Crystal record: Cd4MnSe2Te3 (Imm2)

This crystal was modelled from Cd4ZnSe2Te3 (Imm2; itself made from CdTe by substitution) by replacing Zn by Mn.

How was it computed?
Structure relaxed by HSE06 in a DFT program. Relaxed separately: r2SCAN.

Computing times, on virtual CPUs of a shared AMD EPYC server
Method | k-points | One run
HSE06 | 4×4×4 | 2 min on 8 CPUs
r2SCAN | 6×6×6 | 2.6 min on 4 CPUs
r2SCAN+rVV10 | 6×6×6 | 2.2 min on 4 CPUs
r2SCAN0 | 4×4×4 | 2.3 min on 16 CPUs
One run is the wall time to compute the 10-atom cell from scratch, at fixed geometry with those k-points, plus any analysis of its bands, orbitals and charges, which differs between methods. Semilocal runs correct the energies, forces and stresses of HSE06 and r2SCAN0 for a coarse k-mesh, and a single run's time leaves them out.

Spin-orbit coupling is left out of the properties listed below, though the crystal holds Te. The formation energy's elemental references include antiferromagnetic fcc Mn. The HSE06 k-mesh is coarse, which can put its gap about 0.05 eV off. Bulk Cd4MnSe2Te3 was computed with parallel spins. At its relaxed geometry under PBEsol, the lower of two antiparallel starts ends about 115 meV per magnetic atom lower, so the moment, gap and stability given are not the ground state's.

What does the calculation predict?
Band gap (eV): HSE06 gives 1.26, r2SCAN gives 0.77
Formation energy (eV/atom): HSE06 gives −0.683, r2SCAN gives −0.640
Spin moment per atom (μB): HSE06 gives 0.50, r2SCAN gives 0.50
Volume per atom (Å³): HSE06 gives 32.17, r2SCAN gives 31.92

r2SCAN0 typically makes a semiconductor's gap 0.7 eV too wide. The hybrid r2SCAN0 in a DFT program disagrees on the band gap, giving 2.20 eV. PBEsol in a DFT program disagrees on the band gap, giving 0.11 eV.

What is known of its stability?
At 0 K, HSE06 finds no imaginary vibration at the zone centre.

Where are the atoms?
The crystal is orthorhombic (Imm2). Its primitive cell in extended XYZ format, in Å:
10
Lattice="0 -4.5072 0 -4.5079 0 0 2.2539 -2.2536 -15.8349" pbc="T T T"
Mn -2.254 -2.254 -9.599
Se 0 -2.254 -14.36
Se 0 -2.254 -1.437
Cd -2.254 -2.254 -15.815
Cd -2.254 -2.254 -2.903
Cd 0 -4.507 -6.293
Cd 0 -4.507 -12.895
Te -2.254 -4.507 -4.597
Te 0 -2.254 -8.004
Te -2.254 -4.507 -11.19